Relaxed structures: WMoO6

One point defect at a time was put into WMoO6: O vacancy (next to 1 Mo); O vacancy (next to 1 W); Mo-on-W antisite. The perfect cell has 32 atoms. Its lattice was held, and the atoms relaxed.

A neutral O vacancy (next to 1 W) in WMoO6 (P4mm), 32-atom cell, spin-polarized, relaxed in r2SCAN (VASP):
{"group": "I4mm", "cell": {"a": 10.591, "c": 8.028}, "sites": [["Mo", "8c", 0.2493, 0.2493, 0.9649], ["O", "2a", 0, 0, 0.7503], ["O", "4b", 0, 0.5, 0.2612], ["O", "8c", 0.1214, 0.1214, 0.4701], ["O", "8c", 0.1223, 0.1223, 0.0202], ["O", "8c", 0.2365, 0.2365, 0.7527], ["O", "16e", 0.1259, 0.3735, 0.5072], ["W", "2a", 0, 0, 0.521], ["W", "2a", 0, 0, 0.9801], ["W", "4b", 0, 0.5, 0.0429]]}
